Crystal record: Cs2NaLiSb2O5 (Cm)

This crystal was built from Cs2Na2Sb2O5 (Cm; itself made from Cs4Sb2O5 by substitution) by replacing 50% of the Na by Li in an ordered pattern.

PBE: plane-wave DFT (VASP), gave the structure
HSE06@PBE: hybrid DFT (GPAW), at the PBE geometry
MACE-MPA-0: machine-learned potential, relaxed for itself

Computing times, on virtual CPUs of a shared server
Method | k-points | One run
PBE (VASP) | 5×5×3 | not given
SCAN (GPAW) | 5×5×3 | 9.8 min on 8 CPUs
HSE06@PBE (GPAW) | 3×3×2 | 3.4 min on 4 CPUs
MACE-MPA-0 | n/a | under 1 s on 1 CPU
One run is the wall time to compute the 11-atom cell from scratch, at fixed geometry with those k-points, plus any analysis of its bands, orbitals and charges, which differs between methods.

The HSE06@PBE k-mesh misses a band edge, which was reached by a step of 0.16 eV along the PBE bands.

The crystal is monoclinic, Cm (No. 8), with a = 10.466 Å, b = 6.529 Å, c = 7.879 Å, β = 98.1°. Its sites are O 4b (0.0230, 0.283, 0.254), 4b (0.3411, 0.229, 0.801), 2a (0.5470, 0, 0.621); Li 2a (0.7476, 0, 0.763); Na 2a (0.4105, 0, 0.048); Sb 2a (0.6180, 0, 0.380), 2a (0.3503, 0, 0.641); Cs 2a (0.0702, 0, 0.996), 2a (0.9854, 0, 0.513).

Property | PBE | HSE06@PBE | MACE-MPA-0
Band gap (eV) | 2.78 | 3.79 | n/a
Formation energy (eV/atom) | −1.502 | n/a | −1.605
Volume per atom (Å³) | 24.23 | n/a | 23.74
Mean static permittivity | 6.6 | n/a | n/a
Bulk modulus (GPa) | 17 | n/a | 20

In PBE the gap is indirect; the valence edge is mainly O p. Local-orbital PBE in the program CP2K has no result, as its relaxation didn't settle in 14 steps.

At 0 K, PBE finds no imaginary vibration at the zone centre, though local-orbital optB88-vdW in the program SIESTA finds it unstable against strain.